Computed properties of LaY3PtCu3 (Pmm2)

This crystal was derived from Y4PtCu3 (Pmm2) by replacing 25% of the Y by La in an ordered pattern.

How was it computed?
We optimised the atoms and lattice with plane-wave r2SCAN, keeping the symmetry. For comparison we relaxed it with PBEsol and the machine-learned potential MACE-MPA-0.

Computing times, on virtual CPUs of a shared AMD EPYC server
Method | k-points | One run
r2SCAN | 10×9×4 | 2.5 min on 1 CPU
PBEsol | 10×9×4 | 78 s on 1 CPU
r2SCAN+rVV10 | 10×9×4 | 88 s on 1 CPU
MACE-MPA-0 | n/a | under 1 s on 1 CPU
One run is the wall time to compute the 8-atom cell from scratch, at fixed geometry with those k-points, plus any analysis of its bands, orbitals and charges, which differs between methods.

The density of states is a broadened average over interpolated bands, and can be 20% or more from the value at the Fermi level itself.

Where are the atoms?
The crystal is orthorhombic (Pmm2). Its primitive cell in JSON:
{"lattice_angstrom": [[3.7903, 0.0, 0.0], [0.0, 4.4917, 0.0], [0.0, 0.0, 10.6138]], "species": ["Cu", "Cu", "Cu", "La", "Y", "Y", "Y", "Pt"], "fractional": [[0.0, 0.5, 0.5611], [0.5, 0.0, 0.2184], [0.5, 0.5, 0.0771], [0.0, 0.0, 0.9992], [0.0, 0.5, 0.2856], [0.5, 0.0, 0.5043], [0.5, 0.5, 0.7693], [0.0, 0.0, 0.7122]]}

What does the calculation predict?
Property | Method and value
Formation energy (eV/atom) | r2SCAN gives −0.514, PBEsol gives −0.463, MACE-MPA-0 gives −0.500
Volume per atom (Å³) | r2SCAN gives 22.59, PBEsol gives 21.77, MACE-MPA-0 gives 22.92
Bulk modulus (GPa) | r2SCAN gives 72, PBEsol gives 76, MACE-MPA-0 gives 62
Density of states within 0.4 eV of E_F (states/eV per atom) | r2SCAN gives 0.75, PBEsol gives 0.81

It has no band gap in r2SCAN.

What is known of its stability?
At 0 K, PBEsol finds no imaginary vibration at the zone centre. Its r2SCAN energy of mixing from Y4PtCu3 and La4PtCu3 in the Pmm2 structure is +9 meV/atom.